Trigonal Hf4TiC2N3 from first principles

The starting structure is that of HfN (Fm-3m), with 1/5 of the Hf replaced by Ti and 2/5 of the N replaced by C in one ordered arrangement.

The geometry is from r2SCAN (our DFT code, 500 eV cutoff) under symmetry constraints. Values from PBEsol (our DFT code) and the machine-learned potential PET-MAD-S 1.6 follow a separate relaxation.

Computing times, on virtual CPUs of a shared Intel Xeon (Granite Rapids) server
Method | k-points | One run
r2SCAN (our DFT code) | 12×12×3 | 2.5 min on 4 CPUs
r2SCAN (VASP) | 12×12×3 | not given
PBEsol (our DFT code) | 12×12×3 | 2.8 min on 2 CPUs
rSCAN (VASP) | 12×12×3 | not given
PET-MAD-S 1.6 | n/a | under 1 s on 1 CPU
One run is the wall time to compute the 10-atom cell from scratch, at fixed geometry with those k-points, plus any analysis of its bands, orbitals and charges, which differs between methods.

The density of states is a broadened average over interpolated bands, and can be 20% or more from the value at the Fermi level itself. The formation energy's elemental references include diamond-cubic C.

data_Hf4TiC2N3
_symmetry_space_group_name_H-M 'R3m'
_symmetry_Int_Tables_number 160
_cell_length_a 3.209
_cell_length_b 3.209
_cell_length_c 38.939
_cell_angle_alpha 90
_cell_angle_beta 90
_cell_angle_gamma 120
loop_
_atom_site_label
_atom_site_fract_x
_atom_site_fract_y
_atom_site_fract_z
C1 0 0 0.3027
C2 0 0 0.8986
N1 0 0 0.4971
N2 0 0 0.098
N3 0 0 0.7033
Ti1 0 0 0.4013
Hf1 0 0 0.0024
Hf2 0 0 0.6008
Hf3 0 0 0.1996
Hf4 0 0 0.7963

Property | Method and value
Formation energy (eV/atom) | r2SCAN gives −1.609, PBEsol gives −1.538, PET-MAD-S 1.6 gives −1.631
Volume per atom (Å³) | r2SCAN gives 11.58, PBEsol gives 11.35, PET-MAD-S 1.6 gives 11.59
Bulk modulus (GPa) | PET-MAD-S 1.6 gives 224
Density of states at E_F (states/eV per atom) | r2SCAN gives 0.24, PBEsol gives 0.25
Highest phonon at Γ (cm⁻¹) | PBEsol gives 680, PET-MAD-S 1.6 gives 661

It has no band gap in r2SCAN, and the states at the Fermi level are mainly Hf d and Ti d.

At 0 K, PBEsol finds no imaginary vibration at the zone centre.